Tetragonal MgZnCdHgSe4 from first principles

This crystal was derived from Mg2CdHgSe4 (I-42m) by replacing 50% of the Mg by Zn in an ordered pattern.

We optimised the atoms and lattice with plane-wave r2SCAN in our DFT code, keeping the symmetry. We then ran the hybrid HSE06 (our DFT code) and PBEsol+U (Quantum ESPRESSO; U = 7 eV on Zn 3d with ortho-atomic projectors) on the result. For comparison we relaxed it with PBEsol (our DFT code).

Computing times, on virtual CPUs of a shared AMD EPYC server
Method | k-points | One run
r2SCAN (our DFT code) | 6×6×6 | 1.8 min on 1 CPU
PBEsol (our DFT code) | 6×6×6 | 62 s on 1 CPU
PBEsol+U (Quantum ESPRESSO) | 6×6×6 | not given
MS-PBEl (VASP) | 6×6×6 | not given
LAK (VASP) | 6×6×6 | not given
HSE06 (our DFT code) | 3×3×3 | 78 s on 1 CPU
DD-RSH-CAM (our DFT code) | 3×3×3 | 98 s on 1 CPU
One run is the wall time to compute the 8-atom cell from scratch, at fixed geometry with those k-points, plus any analysis of its bands, orbitals and charges, which differs between methods. One run of DD-RSH-CAM (our DFT code) leaves out the run for its permittivity.

Spin-orbit coupling is left out of the properties listed below, though the crystal holds Hg.

Property | Method and value
Band gap (eV) | r2SCAN gives 1.20, HSE06 gives 1.66, PBEsol gives 0.67, PBEsol+U gives 0.63
Formation energy (eV/atom) | r2SCAN gives −0.820, PBEsol gives −0.653
Volume per atom (Å³) | r2SCAN gives 26.72, PBEsol gives 26.25
Bulk modulus (GPa) | PBEsol gives 53
Harmonic-mean electron mass (m_e) | r2SCAN gives 0.116, PBEsol gives 0.073
Harmonic-mean hole mass (m_e) | r2SCAN gives 0.27, PBEsol gives 0.18
Shear modulus (GPa) | PBEsol gives 17
Debye temperature from elasticity (K) | PBEsol gives 196

In r2SCAN the gap is direct; the valence edge is mainly Se p.

At 0 K, r2SCAN finds no imaginary vibration at the zone centre.

The crystal is tetragonal (I-4). Its primitive cell in fractional coordinates:
a, b, c = 7.32, 7.32, 7.32 Å; α, β, γ = 131.76°, 131.76°, 70.61°
Zn 0.25 0.75 0.5
Mg 0.75 0.25 0.5
Se 0.1254 0.6217 0.0164
Se 0.3783 0.3947 0.5037
Se 0.6053 0.109 0.9836
Se 0.891 0.8746 0.4963
Cd 0.5 0.5 0
Hg 0 0 0

Mg has 4 Se at 2.58 Å; Zn has 4 Se at 2.47 Å; Cd has 4 Se at 2.65 Å.